Relaxed structures: ZrHfMo4N6

A uniaxial stress strained ZrHfMo4N6 along [0001]. Positive strain is tensile. The atoms and the rest of the lattice relaxed, so that the only stress is the imposed one.

ZrHfMo4N6 (P-3m1), -1% uniaxial strain along [0001], relaxed in PBEsol (VASP):
{"group": "P-3m1", "cell": {"a": 2.901, "c": 17.06}, "sites": [["Hf", "1b", 0, 0, 0.5], ["Mo", "2c", 0, 0, 0.1696], ["Mo", "2c", 0, 0, 0.3319], ["N", "2d", "1/3", "2/3", 0.2512], ["N", "2d", "1/3", "2/3", 0.5867], ["N", "2d", "1/3", "2/3", 0.9094], ["Zr", "1a", 0, 0, 0]]}

ZrHfMo4N6 (P-3m1), -2% uniaxial strain along [0001], relaxed in PBEsol (VASP):
{"group": "P-3m1", "cell": {"a": 2.911, "c": 16.888}, "sites": [["Hf", "1b", 0, 0, 0.5], ["Mo", "2c", 0, 0, 0.1697], ["Mo", "2c", 0, 0, 0.3319], ["N", "2d", "1/3", "2/3", 0.2512], ["N", "2d", "1/3", "2/3", 0.5865], ["N", "2d", "1/3", "2/3", 0.9097], ["Zr", "1a", 0, 0, 0]]}

ZrHfMo4N6 (P-3m1), -3% uniaxial strain along [0001], relaxed in PBEsol (VASP):
{"group": "P-3m1", "cell": {"a": 2.921, "c": 16.715}, "sites": [["Hf", "1b", 0, 0, 0.5], ["Mo", "2c", 0, 0, 0.1698], ["Mo", "2c", 0, 0, 0.3317], ["N", "2d", "1/3", "2/3", 0.2512], ["N", "2d", "1/3", "2/3", 0.5863], ["N", "2d", "1/3", "2/3", 0.9099], ["Zr", "1a", 0, 0, 0]]}

ZrHfMo4N6 (P-3m1), -3% uniaxial strain along [0001], other dimensions held, relaxed in PBEsol (VASP):
{"group": "P-3m1", "cell": {"a": 2.893, "c": 16.715}, "sites": [["Hf", "1b", 0, 0, 0.5], ["Mo", "2c", 0, 0, 0.1697], ["Mo", "2c", 0, 0, 0.3319], ["N", "2d", "1/3", "2/3", 0.2511], ["N", "2d", "1/3", "2/3", 0.5865], ["N", "2d", "1/3", "2/3", 0.9099], ["Zr", "1a", 0, 0, 0]]}
